Relaxed structures: Fe5GaP

In Fe5GaP, one Fe atom in 20 (12-fold site) was replaced by Mn, Co or Ni. All runs used one cell of 28 atoms, in which the atoms and the lattice relaxed.

Fe5GaP (P4/mmm), spin-polarized, relaxed in r2SCAN:
{"group": "P4/mmm", "cell": {"a": 3.65, "c": 6.461}, "sites": [["Fe", "1a", 0, 0, 0], ["Fe", "4i", 0, 0.5, 0.2832], ["Ga", "1c", 0.5, 0.5, 0], ["P", "1b", 0, 0, 0.5]]}

Fe5GaP (P4/mmm), spin-polarized, relaxed in HSE06 (doubtful):
{"group": "P4/mmm", "cell": {"a": 3.693, "c": 6.912}, "sites": [["Fe", "1a", 0, 0, 0], ["Fe", "4i", 0, 0.5, 0.2829], ["Ga", "1c", 0.5, 0.5, 0], ["P", "1b", 0, 0, 0.5]]}

Mn substituting for Fe (12-fold site) in Fe5GaP (P4/mmm), 1 in 20, spin-polarized, relaxed in r2SCAN:
{"group": "I4/mmm", "cell": {"a": 7.287, "c": 12.953}, "sites": [["Fe", "2b", 0, 0, 0.5], ["Fe", "4c", 0, 0.5, 0], ["Fe", "16n", 0, 0.2484, 0.3585], ["Fe", "16n", 0, 0.2524, 0.1426], ["Ga", "8h", 0.2496, 0.2496, 0], ["Mn", "2a", 0, 0, 0], ["P", "4d", 0, 0.5, 0.25], ["P", "4e", 0, 0, 0.2484]]}

Mn substituting for Fe (12-fold site) in Fe5GaP (P4/mmm), 1 in 20, spin-polarized, relaxed in PBEsol:
{"group": "I4/mmm", "cell": {"a": 7.248, "c": 12.496}, "sites": [["Fe", "2b", 0, 0, 0.5], ["Fe", "4c", 0, 0.5, 0], ["Fe", "16n", 0, 0.2484, 0.3574], ["Fe", "16n", 0, 0.2521, 0.1428], ["Ga", "8h", 0.2499, 0.2499, 0], ["Mn", "2a", 0, 0, 0], ["P", "4d", 0, 0.5, 0.25], ["P", "4e", 0, 0, 0.2475]]}

Mn substituting for Fe (12-fold site) in Fe5GaP (P4/mmm), 1 in 20, spin-polarized, relaxed in HSE06 (doubtful):
{"group": "I4/mmm", "cell": {"a": 7.402, "c": 13.87}, "sites": [["Fe", "2b", 0, 0, 0.5], ["Fe", "4c", 0, 0.5, 0], ["Fe", "16n", 0, 0.2505, 0.3594], ["Fe", "16n", 0, 0.2525, 0.1438], ["Ga", "8h", 0.2493, 0.2493, 0], ["Mn", "2a", 0, 0, 0], ["P", "4d", 0, 0.5, 0.25], ["P", "4e", 0, 0, 0.2505]]}

Co substituting for Fe (12-fold site) in Fe5GaP (P4/mmm), 1 in 20, spin-polarized, relaxed in r2SCAN:
{"group": "I4/mmm", "cell": {"a": 7.312, "c": 12.914}, "sites": [["Co", "2a", 0, 0, 0], ["Fe", "2b", 0, 0, 0.5], ["Fe", "4c", 0, 0.5, 0], ["Fe", "16n", 0, 0.2472, 0.1422], ["Fe", "16n", 0, 0.2527, 0.3596], ["Ga", "8h", 0.2485, 0.2485, 0], ["P", "4d", 0, 0.5, 0.25], ["P", "4e", 0, 0, 0.2538]]}

Co substituting for Fe (12-fold site) in Fe5GaP (P4/mmm), 1 in 20, spin-polarized, relaxed in PBEsol:
{"group": "I4/mmm", "cell": {"a": 7.234, "c": 12.455}, "sites": [["Co", "2a", 0, 0, 0], ["Fe", "2b", 0, 0, 0.5], ["Fe", "4c", 0, 0.5, 0], ["Fe", "16n", 0, 0.2482, 0.1437], ["Fe", "16n", 0, 0.2519, 0.3589], ["Ga", "8h", 0.2473, 0.2473, 0], ["P", "4d", 0, 0.5, 0.25], ["P", "4e", 0, 0, 0.2534]]}

Co substituting for Fe (12-fold site) in Fe5GaP (P4/mmm), 1 in 20, spin-polarized, relaxed in HSE06:
{"group": "I4/mmm", "cell": {"a": 7.418, "c": 13.687}, "sites": [["Co", "2a", 0, 0, 0], ["Fe", "2b", 0, 0, 0.5], ["Fe", "4c", 0, 0.5, 0], ["Fe", "16n", 0, 0.249, 0.3571], ["Fe", "16n", 0, 0.2527, 0.1393], ["Ga", "8h", 0.2485, 0.2485, 0.5], ["P", "4d", 0, 0.5, 0.25], ["P", "4e", 0, 0, 0.2465]]}

Ni substituting for Fe (12-fold site) in Fe5GaP (P4/mmm), 1 in 20, spin-polarized, relaxed in r2SCAN:
{"group": "I4/mmm", "cell": {"a": 7.296, "c": 12.947}, "sites": [["Fe", "2b", 0, 0, 0.5], ["Fe", "4c", 0, 0.5, 0], ["Fe", "16n", 0, 0.2477, 0.1438], ["Fe", "16n", 0, 0.2532, 0.3605], ["Ga", "8h", 0.2452, 0.2452, 0], ["Ni", "2a", 0, 0, 0], ["P", "4d", 0, 0.5, 0.25], ["P", "4e", 0, 0, 0.255]]}

Ni substituting for Fe (12-fold site) in Fe5GaP (P4/mmm), 1 in 20, spin-polarized, relaxed in PBEsol:
{"group": "I4/mmm", "cell": {"a": 7.222, "c": 12.498}, "sites": [["Fe", "2b", 0, 0, 0.5], ["Fe", "4c", 0, 0.5, 0], ["Fe", "16n", 0, 0.2486, 0.144], ["Fe", "16n", 0, 0.2514, 0.3591], ["Ga", "8h", 0.2463, 0.2463, 0], ["Ni", "2a", 0, 0, 0], ["P", "4d", 0, 0.5, 0.25], ["P", "4e", 0, 0, 0.2531]]}

Ni substituting for Fe (12-fold site) in Fe5GaP (P4/mmm), 1 in 20, spin-polarized, relaxed in HSE06:
{"group": "I4/mmm", "cell": {"a": 7.35, "c": 13.89}, "sites": [["Fe", "2b", 0, 0, 0.5], ["Fe", "4c", 0, 0.5, 0], ["Fe", "16n", 0, 0.2503, 0.1422], ["Fe", "16n", 0, 0.2521, 0.3603], ["Ga", "8h", 0.2425, 0.2425, 0], ["Ni", "2a", 0, 0, 0], ["P", "4d", 0, 0.5, 0.25], ["P", "4e", 0, 0, 0.2515]]}
